Relaxed structures: MoSTe

In a sheet of MoSTe, a fraction x of the S atoms was replaced by Se. Every composition used one cell of 9 atoms with 3 of these sites, and the atoms and the in-plane lattice relaxed.

A sheet of MoSTe, relaxed in PBEsol:
9
Lattice="3.3168 0 0 -1.6584 8.5405 0 0 0 16.8445" pbc="T T F"
Te 0 3.873 6.52
Te 1.658 0.882 6.647
S 1.658 6.633 6.957
Mo 1.658 2.914 8.434
Mo 0 5.733 8.456
Mo 1.658 8.434 8.511
S 0 3.839 9.9
S 1.658 6.568 10.007
Te 1.658 0.981 10.343

A sheet of Mo3SeS2Te3, relaxed in PBEsol:
9
Lattice="3.3377 0 0 -1.6688 8.6227 0 0 0 16.9211" pbc="T T F"
Te 0 3.875 6.59
Te 1.669 0.919 6.717
Se 1.669 6.702 6.838
Mo 1.669 2.944 8.505
Mo 0 5.767 8.493
Mo 1.669 8.533 8.56
S 0 3.883 9.958
S 1.669 6.631 10.009
Te 1.669 0.986 10.393

A sheet of Mo3Se2STe3, relaxed in PBEsol:
9
Lattice="3.3596 0 0 -1.6798 8.6929 0 0 0 16.956" pbc="T T F"
Te 0 3.904 6.638
Te 1.68 0.931 6.707
Se 1.68 6.754 6.831
Mo 1.68 2.943 8.518
Mo 0 5.844 8.495
Mo 1.68 8.599 8.538
S 1.68 6.71 9.995
Se 0 3.928 10.125
Te 1.68 0.955 10.371

A sheet of MoSeTe, relaxed in PBEsol:
9
Lattice="3.3806 0 0 -1.6903 8.7549 0 0 0 16.9908" pbc="T T F"
Te 0 3.935 6.629
Te 1.69 0.935 6.704
Se 1.69 6.803 6.876
Mo 1.69 2.961 8.498
Mo 0 5.864 8.505
Mo 1.69 8.686 8.54
Se 0 3.926 10.104
Se 1.69 6.759 10.164
Te 1.69 0.988 10.357
